Computed properties of AgSb2AlS5 (P3m1)

AgSb2AlS5 was built from AgSb2AlTe5 (P3m1; itself made from Ge2Sb2Te5 by substitution) by replacing Te by S.

VASP relaxed the cell in r2SCAN+rVV10, with PBE PAW potentials (Al, S, Ag, Sb), a 450 eV cutoff, Gaussian smearing of 0.1 eV.

Computing times, on virtual CPUs of a shared Intel Xeon server
Method | k-points | One run
r2SCAN+rVV10 (VASP) | 10×10×2 | 3.5 min on 2 CPUs
TPSS (VASP) | 10×10×2 | 5.4 min on 1 CPU
HSEsol (VASP) | 6×6×1 | 2.1 min on 12 CPUs
One run is the wall time to compute the 9-atom cell from scratch, at fixed geometry with those k-points, plus any analysis of its bands, orbitals and charges, which differs between methods.

A machine-learned potential finds that this structure, once disturbed, distorts and gains at least 26 meV per atom. The formation energy's elemental references include the S8 molecule.

data_AgSb2AlS5
_symmetry_space_group_name_H-M 'P3m1'
_symmetry_Int_Tables_number 156
_cell_length_a 3.759
_cell_length_b 3.759
_cell_length_c 15.31
_cell_angle_alpha 90
_cell_angle_beta 90
_cell_angle_gamma 120
loop_
_atom_site_label
_atom_site_fract_x
_atom_site_fract_y
_atom_site_fract_z
Al1 0.6667 0.3333 0.9036
Ag1 0.3333 0.6667 0.1061
Sb1 0 0 0.3151
Sb2 0 0 0.6797
S1 0 0 0.9803
S2 0.6667 0.3333 0.201
S3 0.3333 0.6667 0.8142
S4 0.3333 0.6667 0.4145
S5 0.6667 0.3333 0.5853

Al has 6 S at 2.47 to 2.57 Å; Ag has 6 S at 2.61 to 2.90 Å; Sb has 6 S at 2.61 to 2.99 Å.

Property | r2SCAN+rVV10
Formation energy (eV/atom) | −0.468
Volume per atom (Å³) | 20.81

It has no band gap in r2SCAN+rVV10.